Orthorhombic TbPrCr7P4 from first principles

The starting structure is that of Pr2Ni7P4 (Pmn21), with the Pr on one of its sites replaced by Tb, and Ni replaced by Cr.

VASP relaxed the atoms and the lattice in PBE, with PBE PAW potentials (P, Cr_pv, Pr_3, Tb_3), a 520 eV cutoff, Gaussian smearing of 0.1 eV and 7×3×3 k-points along the computed cell's own vectors. The spins are collinear and spin–orbit coupling is left out, so no moment has an orbital part. An atom's moment is the part within a sphere round it, so the atoms' moments needn't add up to the cell's. In a test, such moments on V to Ni lay typically 0.2 to 0.4 μB from measured ordered moments. In a test, a search of spin orders like the one below ended with antiparallel spins for three in four known antiferromagnets, and with parallel ones for seven in eight ferromagnets.

Computing times, on virtual CPUs of a shared Intel Xeon server
Method | k-points | Work | Runs | Total CPU time
PBE (VASP) | 7×3×3 | 1 cell of 26 atoms, relaxed | 18 | 42 h
A total includes any relaxation, mostly from another method's geometry, and further runs for band edges, spin states, other properties or references, whose cells and meshes can differ.

The 4f electrons of Pr are frozen in the core, as in Pr³⁺, so no computed moment includes theirs. By Hund's rules the free ion has 3.2 μB, from spin and orbit together, and a crystal's field can lower that. The 4f electrons of Tb are frozen in the core, as in Tb³⁺, so no computed moment includes theirs. By Hund's rules the free ion has 9 μB, from spin and orbit together, and a crystal's field can lower that. The PBE formation energy is against the pure elements, each relaxed by the same method, and has no fitted corrections. In a test on known compounds, such values lay typically 0.05 eV per atom from measured enthalpies, and over 0.18 in one case of ten. It doesn't show whether the crystal is stable against other compounds.

The crystal is orthorhombic (Pmn21). Its 26-atom cell in JSON:
{"lattice_angstrom": [[3.8538, 0.0, 0.0], [0.0, 9.4646, 0.0], [0.0, 0.0, 10.6566]], "species": ["P", "P", "P", "P", "P", "P", "P", "P", "Cr", "Cr", "Cr", "Cr", "Cr", "Cr", "Cr", "Cr", "Cr", "Cr", "Cr", "Cr", "Cr", "Cr", "Pr", "Pr", "Tb", "Tb"], "fractional": [[0.0, 0.4931, 0.7173], [0.5, 0.5069, 0.2173], [0.0, 0.8461, 0.2833], [0.5, 0.1539, 0.7833], [0.0, 0.1639, 0.0932], [0.5, 0.8361, 0.5932], [0.0, 0.1997, 0.4635], [0.5, 0.8003, 0.9635], [0.0, 0.6015, 0.3279], [0.5, 0.3985, 0.8279], [0.0, 0.3517, 0.2503], [0.5, 0.6483, 0.7503], [0.0, 0.2597, 0.8908], [0.5, 0.7403, 0.3908], [0.0, 0.9122, 0.0725], [0.5, 0.0878, 0.5725], [0.0, 0.9425, 0.4913], [0.5, 0.0575, 0.9913], [0.0, 0.2446, 0.6802], [0.5, 0.7554, 0.1802], [0.0, 0.684, 0.5711], [0.5, 0.316, 0.0711], [0.0, 0.922, 0.7842], [0.5, 0.078, 0.2842], [0.0, 0.5718, 0.0057], [0.5, 0.4282, 0.5057]]}

Spin moments in μB, without the 4f electrons of Pr and Tb, in the same order of atoms:
PBE: 0.02 −0.02 −0.04 0.04 −0.01 0.01 0.03 −0.03 1.50 −1.50 −2.23 2.23 1.14 −1.14 1.05 −1.05 1.49 −1.49 −0.86 0.86 −2.10 2.10 0.00 0.00 −0.01 0.01

Property | Method and value
Net spin moment of the 26-atom cell, without the 4f electrons of Pr and Tb | PBE gives 0.00 μB
Formation energy | PBE gives −0.528 eV/atom
Volume | PBE gives 14.95 Å³ per atom

In PBE the state given has antiparallel spins that cancel, and no gap or one of under 0.1 eV. Its spins started with sizes of 3 μB on some of the Cr. The crystal was first relaxed from a start with parallel spins, and two other patterns of signs were then tried at that geometry. The lower lay 9 meV per atom of Cr below the first state, so it was relaxed in its turn and is the one given. The first had antiparallel spins that don't cancel, with a net moment of 7.54 μB for this cell. So small a difference leaves the true order open. The relaxation kept the symmetry of the atoms and their starting spins. Any distortions of under 0.02 Å were then averaged out.